Trigonal SrIn2PbCl6 from first principles

This crystal was modelled from CaIn2PbCl6 (R3) by replacing Ca by Sr.

How was it computed?
Our DFT code relaxed the cell in r2SCAN, with our DFT code's soft PAW datasets, plane waves to 500 eV, Gaussian smearing of 0.02 eV. That geometry also served for the hybrid HSE06 (our DFT code). A copy was also relaxed with PBEsol (our DFT code).

Computing times, on virtual CPUs of a shared AMD EPYC server
Method | k-points | One run
r2SCAN (our DFT code) | 4×4×4 | 54 s on 1 CPU
PBEsol (our DFT code) | 4×4×4 | 28 s on 1 CPU
mBJ (VASP) | 4×4×4 | not given
HLE17 (VASP) | 4×4×4 | not given
DD-r2SCANH (VASP) | 2×2×2 | not given
HSE06 (our DFT code) | 2×2×2 | 46 s on 1 CPU
One run is the wall time to compute the 10-atom cell from scratch, at fixed geometry with those k-points, plus any analysis of its bands, orbitals and charges, which differs between methods. One run of DD-r2SCANH (VASP) leaves out the run for its permittivity.

Spin-orbit coupling is left out of the properties listed below, though the crystal holds Pb.

Where are the atoms?
The crystal is trigonal (R3). Its primitive cell in extended XYZ format, in Å:
10
Lattice="3.9414 2.2756 6.2545 -3.9414 2.2756 6.2545 0 -4.5512 6.2545" pbc="T T T"
Cl 0.707 -2.053 7.617
Cl -2.131 0.414 7.617
Cl 1.424 1.638 7.617
Cl -0.788 2.54 10.695
Cl 2.594 -0.588 10.695
Cl -1.806 -1.952 10.695
Sr 0 0 0.126
In 0 0 14.776
In 0 0 5.372
Pb 0 0 9.499

What does the calculation predict?
Property | r2SCAN | HSE06 | PBEsol
Band gap (eV) | 3.60 | 4.08 | 3.12
Formation energy (eV/atom) | −1.620 | n/a | −1.411
Volume per atom (Å³) | 33.66 | n/a | 32.59
Mean static permittivity | 18.6 | n/a | 14.9
Bulk modulus (GPa) | n/a | n/a | 18

In r2SCAN the gap is nearly direct; the valence edge is mainly In s and Cl p; the conduction edge is mainly Pb p and In p. The hybrid DD-r2SCANH in the program VASP disagrees on the band gap, giving 5.24 eV. Local-orbital vdW-DF in the program SIESTA disagrees on the volume per atom, giving 36.12 Å³.

What is known of its stability?
At 0 K, r2SCAN finds no imaginary vibration at the zone centre.